Crystal record: Zr2STe3 (Pm)

This crystal was built from Ti2STe3 (Pm) by replacing Ti by Zr.

How was it computed?
The geometry is from r2SCAN+rVV10 (VASP, 450 eV cutoff) under symmetry constraints. Single-point runs followed with the hybrid HSE06 (VASP). Values from rev-vdW-DF2 (VASP) follow a separate relaxation.

Computing times, on virtual CPUs of a shared Intel Xeon server
Method | k-points | One run
r2SCAN+rVV10 (VASP) | 6×10×6 | 3.1 min on 4 CPUs
rev-vdW-DF2 (VASP) | 6×10×6 | 2.2 min on 2 CPUs
HSE06 (VASP) | 6×10×6 | 25 min on 16 CPUs
One run is the wall time to compute the 6-atom cell from scratch, at fixed geometry with those k-points, plus any analysis of its bands, orbitals and charges, which differs between methods. HSE06 (VASP) takes its exact exchange from every second k-point along each axis.

The formation energy's elemental references include the S8 molecule. HSE06 tends to make a metal's bands too wide and its moments too large, so a GGA is often nearer to measurement. The density of states is a broadened average over interpolated bands, and can be 20% or more from the value at the Fermi level itself.

Where are the atoms?
The crystal is monoclinic (Pm). Its primitive cell in POSCAR format:
Zr2STe3
1.0
6.7685 0 -0.0152
0 3.9113 0
-0.0854 0 6.69
S Zr Te
1 2 3
Direct
0.8425 0.5 0.8087
0.0023 0 0.9976
0.5209 0.5 0.0076
0.6838 0 0.2855
0.3428 0 0.7407
0.1827 0.5 0.272

What does the calculation predict?
Property | r2SCAN+rVV10 | HSE06 | rev-vdW-DF2
Formation energy (eV/atom) | −1.247 | n/a | −1.088
Volume per atom (Å³) | 29.52 | n/a | 28.48
Density of states at E_F (states/eV per atom) | 0.14 | 0.06 | 0.25

It has no band gap in r2SCAN+rVV10, and the states at the Fermi level are mainly Zr d and Te p. It has none in HSE06 either.